Relaxed structures: TaNbO5

In TaNbO5, one Ta atom in 4 was replaced by Zr, Mo or Hf. All runs used one cell of 28 atoms, in which the atoms and the lattice relaxed.

Hf substituting for Ta in TaNbO5 (Pm), 1 in 4, spin-polarized, relaxed in PBEsol (VASP):
28
Lattice="0 -7.7372 0 1.9306 -3.8686 6.5066 -7.7148 3.8686 0.1173" pbc="T T T"
O -4.76 -3.869 0.849
O -1.007 0 0.826
O -0.952 -3.869 0.901
O -4.797 0 0.884
O -2.856 -5.801 1.365
Hf -6.747 -3.869 1.412
Ta -2.897 -3.869 1.371
O -2.856 -1.936 1.365
Ta -6.755 0 1.431
Ta -2.89 0 1.369
O -6.547 -1.886 1.574
O -6.547 1.886 1.574
O 0.825 -7.737 3.319
O -2.985 -3.869 3.301
O 0.806 -3.869 3.278
O -2.919 0 3.295
Nb 0.915 -7.737 5.129
Nb 0.909 -3.869 5.133
Nb -2.932 -7.737 5.183
Nb -2.937 -3.869 5.182
O 1.019 -9.677 5.255
O -2.882 -5.802 5.253
O 1.019 -5.798 5.255
O -2.882 -1.935 5.253
O -4.823 -7.737 5.705
O -0.962 -7.737 5.694
O -0.996 -3.869 5.672
O -4.826 -3.869 5.792
